Crystal record: Hf3Zr2S8Te2 (Cm)

The starting structure is that of HfS2 (P-3m1), with 2/5 of the Hf replaced by Zr and 1/5 of the S replaced by Te in one ordered arrangement.

Structure relaxed by HSE06+D3 in the program VASP. Also run on that structure: the hybrid HSE12 (our DFT code). Relaxed separately: r2SCAN+D3(BJ) (our DFT code) and rVV10 (our DFT code).

Computing times, on virtual CPUs of a shared AMD EPYC server
Method | k-points | One run
HSE06+D3 (VASP) | 3×2×3 | not given
rVV10 (our DFT code) | 8×5×8 | 2.1 min on 4 CPUs
r2SCAN+D3(BJ) (our DFT code) | 8×5×8 | 1.7 min on 8 CPUs
HSE12 (our DFT code) | 4×3×4 | 2.8 min on 4 CPUs
One run is the wall time to compute the 15-atom cell from scratch, at fixed geometry with those k-points, plus any analysis of its bands, orbitals and charges, which differs between methods. Semilocal runs correct the energies, forces and stresses of HSE06+D3 (VASP) and HSE12 (our DFT code) for a coarse k-mesh, and a single run's time leaves them out.

Spin-orbit coupling is left out of the properties listed below, though the crystal holds Te. The formation energy's elemental references include the S8 molecule. HSE06+D3 (VASP): In tests on layered crystals, this functional mostly had a layer's own lattice within 1%, but put the layers 2 to 3% too far apart. HSE12 is a refit of the screened hybrid HSE06, with more exact exchange. The HSE06+D3 k-mesh is coarse, which can put its gap about 0.1 eV off. The density of states is a broadened average over interpolated bands, and can be 20% or more from the value at the Fermi level itself.

Property | Method and value
Band gap (eV) | HSE06+D3 gives 0.53, r2SCAN+D3(BJ) gives 0.18, HSE12 gives 0.72, rVV10 gives 0.00
Formation energy (eV/atom) | r2SCAN+D3(BJ) gives −1.699, rVV10 gives −1.505
Volume per atom (Å³) | HSE06+D3 gives 25.08, r2SCAN+D3(BJ) gives 24.81, rVV10 gives 25.17
Density of states within 0.4 eV of E_F (states/eV per atom) | rVV10 gives 0.19

In HSE06+D3 the valence edge is mainly Te p.

The crystal is monoclinic (Cm). Its primitive cell in extended XYZ format, in Å:
15
Lattice="0 3.7036 0 0.0995 0 6.3719 15.9439 -1.8518 0.2704" pbc="T T T"
S 14.79 0 1.751
S 13.991 1.852 5.213
S 11.632 1.852 1.583
S 10.821 0 5.049
S 8.526 0 1.393
S 5.366 1.852 1.462
S 4.245 0 5.085
S 1.157 1.852 5.147
Zr 12.864 0 6.582
Zr 6.456 0 6.43
Te 7.576 1.852 4.517
Te 2.094 0 2.009
Hf 15.884 1.852 0.385
Hf 9.743 1.852 6.422
Hf 3.203 1.852 0.109